Relaxed structures: ZnO

In ZnO, every Zn atom was replaced by Mg or Cd. Each began in the structure of ZnO, and the atoms and the lattice relaxed within its symmetry.

ZnO (F-43m), relaxed in PBEsol+U (Quantum ESPRESSO):
{"group": "F-43m", "cell": {"a": 4.572}, "sites": [["O", "4d", 0.25, 0.25, 0.75], ["Zn", "4a", 0, 0, 0]]}

MgO (F-43m), relaxed in PBEsol+U (Quantum ESPRESSO):
{"group": "F-43m", "cell": {"a": 4.574}, "sites": [["Mg", "4a", 0, 0, 0], ["O", "4d", 0.25, 0.25, 0.75]]}

MgO (F-43m), relaxed in PBEsol+D3 (SIESTA):
{"group": "F-43m", "cell": {"a": 4.581}, "sites": [["Mg", "4a", 0, 0, 0], ["O", "4d", 0.25, 0.25, 0.75]]}

CdO (F-43m), relaxed in PBEsol+U (Quantum ESPRESSO):
{"group": "F-43m", "cell": {"a": 5.066}, "sites": [["Cd", "4a", 0, 0, 0], ["O", "4d", 0.25, 0.25, 0.75]]}

CdO (F-43m), relaxed in PBEsol+D3 (SIESTA):
{"group": "F-43m", "cell": {"a": 5.063}, "sites": [["Cd", "4a", 0, 0, 0], ["O", "4d", 0.25, 0.25, 0.75]]}

MgO (F-43m), held on the lattice of ZnO, relaxed in PBEsol+U (Quantum ESPRESSO):
{"group": "F-43m", "cell": {"a": 4.572}, "sites": [["Mg", "4a", 0, 0, 0], ["O", "4d", 0.25, 0.25, 0.75]]}

MgO (F-43m), held on the lattice of ZnO, relaxed in PBEsol+D3 (SIESTA):
{"group": "F-43m", "cell": {"a": 4.539}, "sites": [["Mg", "4a", 0, 0, 0], ["O", "4d", 0.25, 0.25, 0.75]]}
